Relaxed structures: PtPd3Ga4

In PtPd3Ga4, one Ga atom in 16 (next to 6 Ga, 6 Pd and 1 Pt) was replaced by Al, Zn or In. All runs used one cell of 32 atoms, in which the atoms and the lattice relaxed.

PtPd3Ga4 (R3), relaxed in HSE06:
{"group": "R3", "cell": {"a": 6.962, "c": 8.47}, "sites": [["Ga", "3a", 0, 0, 0.7766], ["Ga", "9b", 0.0436, 0.2712, 0.2343], ["Pd", "9b", 0.0966, 0.6894, 0.6661], ["Pt", "3a", 0, 0, 0.4767]]}

PtPd3Ga4 (R3), relaxed in HSE12s:
{"group": "R3", "cell": {"a": 6.952, "c": 8.46}, "sites": [["Ga", "3a", 0, 0, 0.7764], ["Ga", "9b", 0.0434, 0.2711, 0.2343], ["Pd", "9b", 0.0968, 0.6901, 0.6662], ["Pt", "3a", 0, 0, 0.4763]]}

Al substituting for Ga (next to 6 Ga, 6 Pd and 1 Pt) in PtPd3Ga4 (R3), 1 in 16, relaxed in r2SCAN:
{"group": "R3", "cell": {"a": 13.905, "c": 8.456}, "sites": [["Al", "3a", 0, 0, 0.7745], ["Ga", "9b", 0.0522, 0.3544, 0.5678], ["Ga", "9b", 0.0523, 0.8547, 0.5683], ["Ga", "9b", 0.1355, 0.1141, 0.2334], ["Ga", "9b", 0.1457, 0.6973, 0.5667], ["Ga", "9b", 0.1668, 0.3336, 0.1099], ["Pd", "9b", 0.0124, 0.6306, 0.0004], ["Pd", "9b", 0.0126, 0.1296, 0.9987], ["Pd", "9b", 0.037, 0.2156, 0.3336], ["Pd", "9b", 0.1799, 0.4646, 0.3346], ["Pt", "3a", 0, 0, 0.4757], ["Pt", "9b", 0.1666, 0.334, 0.8089]]}

Al substituting for Ga (next to 6 Ga, 6 Pd and 1 Pt) in PtPd3Ga4 (R3), 1 in 16, relaxed in PBEsol:
{"group": "R3", "cell": {"a": 13.834, "c": 8.429}, "sites": [["Al", "3a", 0, 0, 0.7751], ["Ga", "9b", 0.0522, 0.3542, 0.5675], ["Ga", "9b", 0.0523, 0.8544, 0.5677], ["Ga", "9b", 0.1353, 0.1142, 0.2333], ["Ga", "9b", 0.1458, 0.6977, 0.5668], ["Ga", "9b", 0.1667, 0.3335, 0.11], ["Pd", "9b", 0.0126, 0.6308, 0.0005], ["Pd", "9b", 0.0128, 0.13, 0.999], ["Pd", "9b", 0.0365, 0.2155, 0.3337], ["Pd", "9b", 0.1801, 0.4648, 0.3345], ["Pt", "3a", 0, 0, 0.4759], ["Pt", "9b", 0.1666, 0.3338, 0.8088]]}

Al substituting for Ga (next to 6 Ga, 6 Pd and 1 Pt) in PtPd3Ga4 (R3), 1 in 16, relaxed in HSE06:
{"group": "R3", "cell": {"a": 13.916, "c": 8.464}, "sites": [["Al", "3a", 0, 0, 0.7754], ["Ga", "9b", 0.0526, 0.3548, 0.568], ["Ga", "9b", 0.0527, 0.8551, 0.5681], ["Ga", "9b", 0.1356, 0.1137, 0.2336], ["Ga", "9b", 0.1451, 0.6974, 0.5671], ["Ga", "9b", 0.1668, 0.3337, 0.1102], ["Pd", "9b", 0.0116, 0.6302, 0.9996], ["Pd", "9b", 0.0118, 0.1292, 0.9979], ["Pd", "9b", 0.0372, 0.215, 0.3329], ["Pd", "9b", 0.1792, 0.4643, 0.334], ["Pt", "3a", 0, 0, 0.4778], ["Pt", "9b", 0.1666, 0.3338, 0.8099]]}

Zn substituting for Ga (next to 6 Ga, 6 Pd and 1 Pt) in PtPd3Ga4 (R3), 1 in 16, relaxed in r2SCAN:
{"group": "R3", "cell": {"a": 13.89, "c": 8.473}, "sites": [["Ga", "9b", 0.0001, 0.5007, 0.7762], ["Ga", "9b", 0.0514, 0.8558, 0.5693], ["Ga", "9b", 0.053, 0.355, 0.5673], ["Ga", "9b", 0.1358, 0.1144, 0.2332], ["Ga", "9b", 0.1476, 0.698, 0.566], ["Pd", "9b", 0.0118, 0.6307, 0.0006], ["Pd", "9b", 0.0135, 0.1314, 0.0023], ["Pd", "9b", 0.0369, 0.2158, 0.3344], ["Pd", "9b", 0.1783, 0.4627, 0.3322], ["Pt", "3a", 0, 0, 0.4706], ["Pt", "9b", 0, 0.4998, 0.4756], ["Zn", "3a", 0, 0, 0.7751]]}

Zn substituting for Ga (next to 6 Ga, 6 Pd and 1 Pt) in PtPd3Ga4 (R3), 1 in 16, relaxed in PBEsol:
{"group": "R3", "cell": {"a": 13.818, "c": 8.443}, "sites": [["Ga", "9b", 0.0001, 0.5006, 0.7763], ["Ga", "9b", 0.0514, 0.8555, 0.5691], ["Ga", "9b", 0.0528, 0.3547, 0.5672], ["Ga", "9b", 0.1355, 0.1144, 0.2332], ["Ga", "9b", 0.1479, 0.6982, 0.5658], ["Pd", "9b", 0.0122, 0.631, 0.0008], ["Pd", "9b", 0.0137, 0.1317, 0.0023], ["Pd", "9b", 0.0365, 0.2158, 0.3345], ["Pd", "9b", 0.1786, 0.463, 0.3324], ["Pt", "3a", 0, 0, 0.471], ["Pt", "9b", 0.1666, 0.3334, 0.8086], ["Zn", "3a", 0, 0, 0.7752]]}

Zn substituting for Ga (next to 6 Ga, 6 Pd and 1 Pt) in PtPd3Ga4 (R3), 1 in 16, relaxed in HSE06:
{"group": "R3", "cell": {"a": 13.9, "c": 8.489}, "sites": [["Ga", "9b", 0.0518, 0.8562, 0.569], ["Ga", "9b", 0.0532, 0.3553, 0.5673], ["Ga", "9b", 0.1359, 0.1141, 0.2332], ["Ga", "9b", 0.1471, 0.698, 0.5665], ["Ga", "9b", 0.166, 0.8326, 0.1098], ["Pd", "9b", 0.0109, 0.6302, 0], ["Pd", "9b", 0.0128, 0.1315, 0.0022], ["Pd", "9b", 0.0371, 0.2155, 0.3339], ["Pd", "9b", 0.1776, 0.4624, 0.3315], ["Pt", "3a", 0, 0, 0.4707], ["Pt", "9b", 0.0002, 0.4999, 0.4768], ["Zn", "3a", 0, 0, 0.7754]]}

In substituting for Ga (next to 6 Ga, 6 Pd and 1 Pt) in PtPd3Ga4 (R3), 1 in 16, relaxed in r2SCAN:
{"group": "R3", "cell": {"a": 13.938, "c": 8.545}, "sites": [["Ga", "9b", 0.0002, 0.5012, 0.7756], ["Ga", "9b", 0.0525, 0.355, 0.5658], ["Ga", "9b", 0.0532, 0.8551, 0.5644], ["Ga", "9b", 0.1377, 0.1162, 0.234], ["Ga", "9b", 0.1458, 0.6996, 0.5694], ["In", "3a", 0, 0, 0.7764], ["Pd", "9b", 0.0108, 0.6293, 0.0006], ["Pd", "9b", 0.0123, 0.134, 0.0089], ["Pd", "9b", 0.0363, 0.2158, 0.3337], ["Pd", "9b", 0.1762, 0.46, 0.3302], ["Pt", "3a", 0, 0, 0.4622], ["Pt", "9b", 0.0019, 0.5014, 0.4769]]}

In substituting for Ga (next to 6 Ga, 6 Pd and 1 Pt) in PtPd3Ga4 (R3), 1 in 16, relaxed in PBEsol:
{"group": "R3", "cell": {"a": 13.864, "c": 8.514}, "sites": [["Ga", "9b", 0.0001, 0.5012, 0.7757], ["Ga", "9b", 0.0524, 0.3547, 0.5656], ["Ga", "9b", 0.0531, 0.8549, 0.5644], ["Ga", "9b", 0.1374, 0.1162, 0.2338], ["Ga", "9b", 0.1461, 0.6997, 0.5691], ["In", "3a", 0, 0, 0.7768], ["Pd", "9b", 0.0111, 0.6297, 0.0007], ["Pd", "9b", 0.0126, 0.1344, 0.0089], ["Pd", "9b", 0.036, 0.2157, 0.3338], ["Pd", "9b", 0.1766, 0.4603, 0.3305], ["Pt", "3a", 0, 0, 0.463], ["Pt", "9b", 0.0019, 0.5014, 0.4765]]}

In substituting for Ga (next to 6 Ga, 6 Pd and 1 Pt) in PtPd3Ga4 (R3), 1 in 16, relaxed in HSE06:
{"group": "R3", "cell": {"a": 13.948, "c": 8.555}, "sites": [["Ga", "9b", 0.0001, 0.5011, 0.776], ["Ga", "9b", 0.0526, 0.3553, 0.5657], ["Ga", "9b", 0.0535, 0.8554, 0.5644], ["Ga", "9b", 0.1376, 0.1156, 0.2342], ["Ga", "9b", 0.1452, 0.6993, 0.5696], ["In", "3a", 0, 0, 0.7768], ["Pd", "9b", 0.0101, 0.629, 0], ["Pd", "9b", 0.0114, 0.1337, 0.008], ["Pd", "9b", 0.0367, 0.2154, 0.333], ["Pd", "9b", 0.1757, 0.4602, 0.3298], ["Pt", "3a", 0, 0, 0.4638], ["Pt", "9b", 0.0018, 0.5014, 0.478]]}

In substituting for Ga (next to 6 Ga, 6 Pd and 1 Pt) in PtPd3Ga4 (R3), 1 in 16, relaxed in HSE12s:
{"group": "R3", "cell": {"a": 13.931, "c": 8.543}, "sites": [["Ga", "9b", 0.0001, 0.5011, 0.7759], ["Ga", "9b", 0.0526, 0.3551, 0.5658], ["Ga", "9b", 0.0534, 0.8553, 0.5644], ["Ga", "9b", 0.1376, 0.1157, 0.2342], ["Ga", "9b", 0.1453, 0.6994, 0.5697], ["In", "3a", 0, 0, 0.7768], ["Pd", "9b", 0.0104, 0.6292, 0.0001], ["Pd", "9b", 0.0117, 0.134, 0.0081], ["Pd", "9b", 0.0366, 0.2156, 0.3331], ["Pd", "9b", 0.176, 0.4604, 0.3299], ["Pt", "3a", 0, 0, 0.4635], ["Pt", "9b", 0.0018, 0.5014, 0.4776]]}
